Crystal record: Sr3PbTe4 (Pmmm)

Sr3PbTe4 was modelled from Ca3PbSe4 (Pmmm) by replacing Ca by Sr, then replacing Se by Te.

Our DFT code relaxed the cell in r2SCAN, with our DFT code's soft PAW datasets, plane waves to 500 eV, Gaussian smearing of 0.02 eV. That geometry also served for the hybrid HSE06 (our DFT code). A copy was also relaxed with PBEsol (our DFT code).

Computing times, on virtual CPUs of a shared Intel Xeon server
Method | k-points | One run
r2SCAN (our DFT code) | 6×4×3 | 74 s on 1 CPU
PBEsol (our DFT code) | 6×4×3 | 58 s on 1 CPU
r2SCAN+rVV10 (VASP) | 6×4×3 | not given
r2SCAN0 (VASP) | 3×2×2 | not given
HSE06 (our DFT code) | 3×2×2 | 64 s on 1 CPU
One run is the wall time to compute the 8-atom cell from scratch, at fixed geometry with those k-points, plus any analysis of its bands, orbitals and charges, which differs between methods.

Spin-orbit coupling is left out of the properties listed below, though the crystal holds Pb and Te.

Property | Method and value
Band gap (eV) | r2SCAN gives 1.98, HSE06 gives 2.21, PBEsol gives 1.62
Formation energy (eV/atom) | r2SCAN gives −1.650, PBEsol gives −1.388
Volume per atom (Å³) | r2SCAN gives 37.13, PBEsol gives 35.54
Mean static permittivity | PBEsol gives 28.1
Bulk modulus (GPa) | PBEsol gives 37
Harmonic-mean electron mass (m_e) | r2SCAN gives 0.184, PBEsol gives 0.162

In r2SCAN the gap is direct; the valence edge is mainly Te p; the conduction edge is mainly Pb p. r2SCAN0 typically makes a semiconductor's gap 0.7 eV too wide. The hybrid r2SCAN0 in the program VASP disagrees on the band gap, giving 3.20 eV.

At 0 K, r2SCAN finds a vibration that is very soft or unstable, though PBEsol finds no imaginary vibration at the zone centre.

Orthorhombic, Pmmm (No. 47), with a = 4.715 Å, b = 6.671 Å, c = 9.441 Å
Sr 1a (0, 0, 0), 2t (1/2, 1/2, 0.252)
Te 1e (0, 1/2, 0), 1g (0, 1/2, 1/2), 2s (1/2, 0, 0.254)
Pb 1c (0, 0, 1/2)

Sr has 6 Te at 3.32 to 3.36 Å.